Relaxed structures: Li2FeCoO4

In Li2FeCoO4, one Li atom in 8 was replaced by Mg, Zn or Cd. All runs used one cell of 32 atoms, in which the atoms and the lattice relaxed.

Li2FeCoO4 (R-3m), spin-polarized, relaxed in PBEsol:
{"group": "R-3m", "cell": {"a": 2.807, "c": 27.817}, "sites": [["Co", "3b", 0, 0, 0.5], ["Fe", "3a", 0, 0, 0], ["Li", "6c", 0, 0, 0.2495], ["O", "6c", 0, 0, 0.1306], ["O", "6c", 0, 0, 0.3705]]}

Mg substituting for Li in Li2FeCoO4 (R-3m), 1 in 8, spin-polarized, relaxed in PBEsol:
{"group": "R3m", "cell": {"a": 5.651, "c": 28.128}, "sites": [["Co", "3a", 0, 0, 0], ["Co", "9b", 0.0014, 0.5007, 0.9993], ["Fe", "3a", 0, 0, 0.5006], ["Fe", "9b", 0.1678, 0.3356, 0.834], ["Li", "3a", 0, 0, 0.2492], ["Li", "9b", 0.0012, 0.5006, 0.249], ["Li", "9b", 0.1676, 0.3351, 0.0845], ["Mg", "3a", 0, 0, 0.749], ["O", "3a", 0, 0, 0.1297], ["O", "3a", 0, 0, 0.3684], ["O", "3a", 0, 0, 0.631], ["O", "3a", 0, 0, 0.8701], ["O", "9b", 0.0022, 0.5011, 0.6316], ["O", "9b", 0.0032, 0.5016, 0.3693], ["O", "9b", 0.0143, 0.5071, 0.8731], ["O", "9b", 0.1731, 0.3463, 0.4598]]}

Zn substituting for Li in Li2FeCoO4 (R-3m), 1 in 8, spin-polarized, relaxed in PBEsol:
{"group": "R3m", "cell": {"a": 5.646, "c": 28.356}, "sites": [["Co", "3a", 0, 0, 0.5009], ["Co", "9b", 0.1675, 0.3349, 0.8346], ["Fe", "3a", 0, 0, 0.9982], ["Fe", "9b", 0.0039, 0.5019, 0.9988], ["Li", "3a", 0, 0, 0.2504], ["Li", "9b", 0.002, 0.501, 0.7493], ["Li", "9b", 0.1671, 0.3341, 0.5839], ["O", "3a", 0, 0, 0.1321], ["O", "3a", 0, 0, 0.37], ["O", "3a", 0, 0, 0.6301], ["O", "3a", 0, 0, 0.8694], ["O", "9b", 0.0116, 0.5058, 0.3724], ["O", "9b", 0.1673, 0.3345, 0.2022], ["O", "9b", 0.1682, 0.3364, 0.465], ["O", "9b", 0.1737, 0.3475, 0.9598], ["Zn", "3a", 0, 0, 0.7507]]}

Cd substituting for Li in Li2FeCoO4 (R-3m), 1 in 8, spin-polarized, relaxed in PBEsol:
{"group": "R3m", "cell": {"a": 5.671, "c": 28.622}, "sites": [["Cd", "3a", 0, 0, 0.2502], ["Co", "3a", 0, 0, 0.0037], ["Co", "9b", 0.1681, 0.3362, 0.3364], ["Fe", "3a", 0, 0, 0.4959], ["Fe", "9b", 0.0068, 0.5034, 0.4969], ["Li", "3a", 0, 0, 0.7505], ["Li", "9b", 0.0001, 0.5, 0.7506], ["Li", "9b", 0.001, 0.5005, 0.248], ["O", "3a", 0, 0, 0.1295], ["O", "3a", 0, 0, 0.3705], ["O", "3a", 0, 0, 0.6332], ["O", "3a", 0, 0, 0.8697], ["O", "9b", 0.0006, 0.5003, 0.1277], ["O", "9b", 0.0032, 0.5016, 0.3708], ["O", "9b", 0.0062, 0.5031, 0.6348], ["O", "9b", 0.1707, 0.3415, 0.2005]]}
